Relaxed structures: Rh3GeBi2

In Rh3GeBi2, one Bi atom in 12 was replaced by Cd or Pb. All runs used one cell of 36 atoms, in which the atoms and the lattice relaxed.

Rh3GeBi2 (Cm), relaxed in r2SCAN:
{"group": "Cm", "cell": {"a": 6.771, "b": 11.697, "c": 5.757, "beta": 90.01}, "sites": [["Bi", "4b", 0.1708, 0.1728, 0.2119], ["Bi", "4b", 0.3292, 0.3272, 0.7117], ["Ge", "2a", 0.199, 0.5, 0.3113], ["Ge", "2a", 0.3009, 0, 0.8113], ["Rh", "2a", 0.0435, 0, 0.4995], ["Rh", "2a", 0.4566, 0.5, 0.9997], ["Rh", "4b", 0.04, 0.374, 0.0274], ["Rh", "4b", 0.46, 0.1259, 0.5275]]}

Rh3GeBi2 (Cm), relaxed in PBEsol:
{"group": "Cm", "cell": {"a": 6.731, "b": 11.62, "c": 5.709, "beta": 90.0}, "sites": [["Bi", "4b", 0.169, 0.1743, 0.7121], ["Bi", "4b", 0.331, 0.3257, 0.2122], ["Ge", "2a", 0.202, 0.5, 0.8148], ["Ge", "2a", 0.298, 0, 0.3148], ["Rh", "2a", 0.0464, 0, 0.9993], ["Rh", "2a", 0.4535, 0.5, 0.4991], ["Rh", "4b", 0.0405, 0.3751, 0.5257], ["Rh", "4b", 0.4595, 0.125, 0.0256]]}

Rh3GeBi2 (Cm), relaxed in HSE06:
{"group": "Cm", "cell": {"a": 6.732, "b": 11.584, "c": 5.731, "beta": 90.04}, "sites": [["Bi", "4b", 0.1705, 0.1731, 0.2125], ["Bi", "4b", 0.3297, 0.3269, 0.7121], ["Ge", "2a", 0.1997, 0.5, 0.3109], ["Ge", "2a", 0.3, 0, 0.811], ["Rh", "2a", 0.0437, 0, 0.4994], ["Rh", "2a", 0.4563, 0.5, 0.9997], ["Rh", "4b", 0.0397, 0.3731, 0.0271], ["Rh", "4b", 0.4603, 0.1266, 0.5273]]}

Rh3GeBi2 (Cm), relaxed in HISS:
{"group": "Cm", "cell": {"a": 6.707, "b": 11.525, "c": 5.716, "beta": 90.06}, "sites": [["Bi", "4b", 0.1711, 0.1726, 0.2119], ["Bi", "4b", 0.3291, 0.3273, 0.7114], ["Ge", "2a", 0.1993, 0.5, 0.3101], ["Ge", "2a", 0.3003, 0, 0.8102], ["Rh", "2a", 0.0431, 0, 0.4997], ["Rh", "2a", 0.4568, 0.5, 0.0001], ["Rh", "4b", 0.0396, 0.3727, 0.0279], ["Rh", "4b", 0.4604, 0.127, 0.5282]]}

Cd substituting for Bi in Rh3GeBi2 (Cm), 1 in 12, relaxed in r2SCAN:
36
Lattice="-5.8274 3.3399 -5.7428 5.8467 3.3929 -5.7316 -0.0359 -6.7622 -5.7544" pbc="T T T"
Rh -0.022 0.191 -14.361
Ge -0.043 -2.064 -13.255
Bi 3.727 -2.237 -12.789
Bi 2.041 1.049 -12.808
Bi -3.884 -2.289 -12.689
Bi -2.015 1.12 -12.72
Rh -1.544 -3.178 -11.621
Rh 1.436 -3.141 -11.624
Rh 1.508 3.525 -11.623
Rh -1.449 3.604 -11.626
Rh -0.005 -0.296 -11.483
Rh -0.07 6.445 -11.48
Ge 0.025 2.02 -10.358
Bi -2.056 -1.167 -9.872
Bi 2.019 -1.147 -9.844
Rh 1.465 -3.637 -8.756
Rh -4.392 -0.288 -8.771
Rh -1.462 3.086 -8.751
Rh 1.504 3.209 -8.753
Rh -1.479 -3.582 -8.7
Rh 4.325 -0.198 -8.747
Rh -0.022 0.249 -8.607
Ge 0.006 -2.045 -7.482
Ge -5.819 1.298 -7.494
Bi -2.039 1.115 -6.95
Bi 2.034 1.158 -7.005
Rh -1.49 -3.172 -5.869
Rh 1.479 -3.133 -5.865
Rh 0.035 -0.272 -5.751
Ge -0.032 -4.756 -4.631
Ge -0.019 2.046 -4.613
Bi -2.05 -1.108 -4.17
Cd -3.696 2.297 -4.236
Bi 2.028 -1.14 -4.09
Bi 3.809 2.229 -4.089
Rh -0.009 0.274 -2.879

Cd substituting for Bi in Rh3GeBi2 (Cm), 1 in 12, relaxed in PBEsol:
36
Lattice="-5.7917 3.3213 -5.6969 5.8105 3.3685 -5.6884 -0.0313 -6.72 -5.7103" pbc="T T T"
Rh -0.016 0.222 -14.248
Ge -0.033 -2.029 -13.183
Bi 3.697 -2.23 -12.681
Bi 2.042 1.039 -12.693
Bi -3.835 -2.285 -12.587
Bi -2.022 1.1 -12.62
Rh -1.51 -3.145 -11.528
Rh 1.418 -3.111 -11.527
Rh 1.477 3.526 -11.527
Rh -1.431 3.587 -11.531
Rh -0.009 -0.323 -11.39
Rh -0.059 6.377 -11.384
Ge 0.022 1.981 -10.311
Bi -2.055 -1.155 -9.783
Bi 2.024 -1.131 -9.767
Rh 1.448 -3.625 -8.679
Rh -4.376 -0.295 -8.696
Rh 4.32 -0.217 -8.678
Rh -1.437 3.059 -8.677
Rh 1.479 3.167 -8.686
Rh -1.449 -3.578 -8.636
Rh -0.016 0.276 -8.535
Ge 0.008 -2.009 -7.456
Bi -2.044 1.103 -6.891
Bi 2.036 1.143 -6.94
Rh -1.463 -3.132 -5.82
Rh 1.454 -3.108 -5.815
Rh 0.032 -0.295 -5.699
Ge -0.027 -4.747 -4.627
Ge -0.015 2.008 -4.605
Cd -3.665 2.286 -4.184
Bi -2.05 -1.095 -4.125
Bi 2.034 -1.126 -4.057
Bi 3.771 2.222 -4.055
Rh -0.005 0.293 -2.849
Ge 0.005 -2.007 -1.769

Cd substituting for Bi in Rh3GeBi2 (Cm), 1 in 12, relaxed in HSE06:
36
Lattice="-5.778 3.3128 -5.7224 5.8015 3.3776 -5.7083 -0.0441 -6.72 -5.7328" pbc="T T T"
Rh -0.03 0.197 -14.299
Ge -0.051 -2.046 -13.207
Bi 2.029 1.036 -12.759
Bi -3.856 -2.287 -12.65
Bi 3.689 -2.219 -12.735
Bi -2.005 1.11 -12.669
Rh -1.543 -3.16 -11.581
Rh 1.426 -3.12 -11.579
Rh 1.501 3.5 -11.584
Rh -1.442 3.579 -11.586
Rh -0.004 -0.288 -11.437
Rh -0.068 6.397 -11.444
Ge 0.023 2.008 -10.317
Bi -2.045 -1.157 -9.842
Bi 2.001 -1.133 -9.806
Rh 1.458 -3.612 -8.723
Rh -1.47 -3.55 -8.656
Rh -4.352 -0.3 -8.736
Rh 4.274 -0.192 -8.712
Rh -1.463 3.07 -8.718
Rh 1.496 3.183 -8.713
Rh -0.025 0.246 -8.574
Ge 0.01 -2.028 -7.446
Bi 2.017 1.146 -6.976
Bi -2.027 1.098 -6.931
Rh -1.487 -3.156 -5.845
Rh 1.477 -3.118 -5.838
Rh 0.033 -0.27 -5.726
Ge -0.037 -4.733 -4.616
Ge -0.019 2.034 -4.595
Bi -2.04 -1.099 -4.157
Cd -3.654 2.283 -4.22
Bi 2.008 -1.132 -4.072
Bi 3.782 2.226 -4.076
Rh -0.016 0.275 -2.87
Ge 0.001 -2.028 -1.754

Cd substituting for Bi in Rh3GeBi2 (Cm), 1 in 12, relaxed in HISS:
36
Lattice="-5.7495 3.2975 -5.7111 5.7728 3.3694 -5.6927 -0.0503 -6.6941 -5.7178" pbc="T T T"
Rh -0.032 0.19 -14.264
Ge -0.061 -2.04 -13.162
Bi 3.667 -2.208 -12.702
Bi 2.019 1.03 -12.737
Bi -3.85 -2.28 -12.623
Bi -1.992 1.113 -12.636
Rh -1.553 -3.155 -11.552
Rh 1.419 -3.114 -11.555
Rh 1.501 3.479 -11.563
Rh -1.442 3.565 -11.56
Rh -0.002 -0.27 -11.41
Rh -0.07 6.376 -11.428
Ge 0.026 2.013 -10.275
Bi -2.036 -1.149 -9.828
Bi 1.981 -1.131 -9.78
Rh 1.452 -3.592 -8.704
Rh -4.329 -0.301 -8.722
Rh 4.235 -0.182 -8.689
Rh -1.466 3.063 -8.697
Rh 1.499 3.187 -8.689
Rh -1.482 -3.522 -8.627
Rh -0.032 0.235 -8.552
Ge -5.752 1.267 -7.456
Ge 0.007 -2.025 -7.412
Bi 2.004 1.144 -6.966
Bi -2.015 1.093 -6.918
Rh -1.491 -3.154 -5.829
Rh 1.479 -3.111 -5.825
Rh 0.033 -0.259 -5.714
Ge -0.043 -4.713 -4.595
Ge -0.025 2.037 -4.57
Bi -2.029 -1.095 -4.153
Cd -3.635 2.275 -4.226
Bi 1.991 -1.129 -4.061
Bi 3.773 2.221 -4.062
Rh -0.02 0.269 -2.869

Pb substituting for Bi in Rh3GeBi2 (Cm), 1 in 12, relaxed in r2SCAN:
36
Lattice="-5.8408 3.3739 -5.7509 5.8494 3.3904 -5.7501 -0.0099 -6.7729 -5.7555" pbc="T T T"
Rh -0.011 0.269 -14.375
Ge -0.013 -2.046 -13.292
Bi 3.792 -2.234 -12.752
Bi 2.031 1.121 -12.758
Bi -3.846 -2.242 -12.718
Bi -2.02 1.152 -12.724
Rh -1.495 -3.135 -11.653
Rh 1.46 -3.129 -11.659
Rh -1.455 3.645 -11.657
Rh 1.492 3.616 -11.655
Rh -0.001 -0.292 -11.504
Rh -0.025 6.474 -11.502
Ge 0.016 2.033 -10.406
Bi -2.03 -1.158 -9.857
Bi 2.02 -1.158 -9.854
Rh 1.472 -3.654 -8.784
Rh -1.469 -3.639 -8.761
Rh -4.383 -0.279 -8.784
Rh 4.354 -0.243 -8.78
Rh -1.46 3.104 -8.781
Rh 1.486 3.135 -8.773
Rh -0.002 0.277 -8.625
Ge 0.008 -2.04 -7.529
Bi -2.02 1.144 -6.973
Bi 2.032 1.152 -6.981
Rh -1.475 -3.135 -5.902
Rh 1.474 -3.12 -5.895
Rh 0.013 -0.288 -5.753
Ge -0.014 -4.744 -4.656
Ge -0.004 2.04 -4.655
Bi 2.024 -1.153 -4.091
Bi -2.033 -1.139 -4.124
Bi 3.827 2.228 -4.092
Pb -3.775 2.264 -4.148
Rh -0.004 0.29 -2.876
Ge 0.006 -2.04 -1.781

Pb substituting for Bi in Rh3GeBi2 (Cm), 1 in 12, relaxed in PBEsol:
36
Lattice="-5.8026 3.3557 -5.7051 5.811 3.3712 -5.7046 -0.0092 -6.7343 -5.7092" pbc="T T T"
Rh -0.01 0.292 -14.259
Ge -0.008 -2.013 -13.209
Bi 2.034 1.107 -12.653
Bi -3.802 -2.24 -12.618
Bi 3.755 -2.229 -12.647
Bi -2.024 1.134 -12.624
Rh -1.469 -3.11 -11.553
Rh 1.44 -3.105 -11.556
Rh -1.437 3.628 -11.554
Rh 1.467 3.604 -11.554
Rh -0.002 -0.312 -11.41
Rh -0.021 6.417 -11.408
Ge 0.013 2.001 -10.346
Bi -2.032 -1.141 -9.778
Bi 2.024 -1.139 -9.776
Rh -1.448 -3.624 -8.684
Rh 1.451 -3.637 -8.703
Rh -4.364 -0.28 -8.704
Rh 4.341 -0.249 -8.701
Rh -1.441 3.084 -8.701
Rh 1.462 3.108 -8.697
Rh -0.002 0.299 -8.554
Ge 0.008 -2.007 -7.491
Bi -2.026 1.127 -6.918
Bi 2.033 1.135 -6.923
Rh -1.452 -3.108 -5.846
Rh 1.452 -3.099 -5.839
Rh 0.01 -0.306 -5.703
Ge -0.012 -4.737 -4.641
Ge -0.004 2.009 -4.638
Bi -2.036 -1.123 -4.087
Bi 2.029 -1.136 -4.06
Bi 3.783 2.227 -4.061
Pb -3.737 2.257 -4.108
Rh -0.003 0.308 -2.85
Ge 0.004 -2.008 -1.788

Pb substituting for Bi in Rh3GeBi2 (Cm), 1 in 12, relaxed in HSE06:
36
Lattice="-5.7869 3.3506 -5.7244 5.797 3.3698 -5.7236 -0.0114 -6.7341 -5.732" pbc="T T T"
Rh -0.01 0.262 -14.309
Ge -0.019 -2.035 -13.23
Bi -3.814 -2.235 -12.665
Bi 3.752 -2.227 -12.698
Bi -2.005 1.139 -12.668
Bi 2.017 1.103 -12.705
Rh -1.5 -3.123 -11.595
Rh 1.453 -3.116 -11.607
Rh -1.446 3.62 -11.604
Rh 1.49 3.589 -11.601
Rh -0.002 -0.291 -11.452
Rh -0.027 6.429 -11.452
Ge 0.019 2.016 -10.356
Bi 2.004 -1.15 -9.813
Bi -2.016 -1.148 -9.816
Rh -1.46 -3.617 -8.718
Rh 1.467 -3.636 -8.746
Rh -4.337 -0.284 -8.741
Rh 4.302 -0.24 -8.739
Rh -1.454 3.081 -8.74
Rh 1.485 3.122 -8.73
Rh -0.001 0.272 -8.586
Ge 0.011 -2.027 -7.495
Bi 2.02 1.139 -6.952
Bi -2.005 1.127 -6.948
Rh -1.472 -3.12 -5.875
Rh 1.47 -3.102 -5.865
Rh 0.016 -0.289 -5.73
Ge -0.017 -4.722 -4.636
Ge -0.005 2.021 -4.635
Bi -2.018 -1.127 -4.111
Bi 2.008 -1.144 -4.071
Bi 3.791 2.218 -4.073
Pb -3.731 2.259 -4.136
Rh -0.007 0.289 -2.865
Ge 0.007 -2.024 -1.777

Pb substituting for Bi in Rh3GeBi2 (Cm), 1 in 12, relaxed in HISS:
36
Lattice="-5.7589 3.3372 -5.7113 5.7696 3.3567 -5.7108 -0.0114 -6.7072 -5.7188" pbc="T T T"
Rh -0.008 0.256 -14.275
Ge -0.023 -2.031 -13.191
Bi 3.733 -2.216 -12.669
Bi 2.007 1.099 -12.678
Bi -3.8 -2.222 -12.634
Bi -1.99 1.14 -12.636
Rh -1.503 -3.115 -11.57
Rh 1.45 -3.108 -11.586
Rh -1.441 3.604 -11.584
Rh 1.493 3.571 -11.58
Rh 0 -0.282 -11.427
Rh -0.028 6.407 -11.43
Ge 0.024 2.015 -10.323
Bi 1.986 -1.151 -9.787
Bi -2.001 -1.145 -9.793
Rh -1.461 -3.598 -8.699
Rh 1.467 -3.62 -8.732
Rh -4.312 -0.283 -8.725
Rh 4.27 -0.234 -8.724
Rh -1.453 3.071 -8.726
Rh 1.489 3.119 -8.712
Rh 0 0.266 -8.566
Ge 0.012 -2.024 -7.469
Bi -1.989 1.125 -6.932
Bi 2.008 1.138 -6.935
Rh -1.472 -3.114 -5.866
Rh 1.472 -3.093 -5.857
Rh 0.018 -0.282 -5.718
Ge -0.018 -4.701 -4.617
Ge -0.007 2.017 -4.615
Bi -2.003 -1.124 -4.103
Bi 1.99 -1.144 -4.057
Bi 3.782 2.205 -4.06
Pb -3.715 2.251 -4.132
Rh -0.008 0.286 -2.858
Ge 0.008 -2.021 -1.768
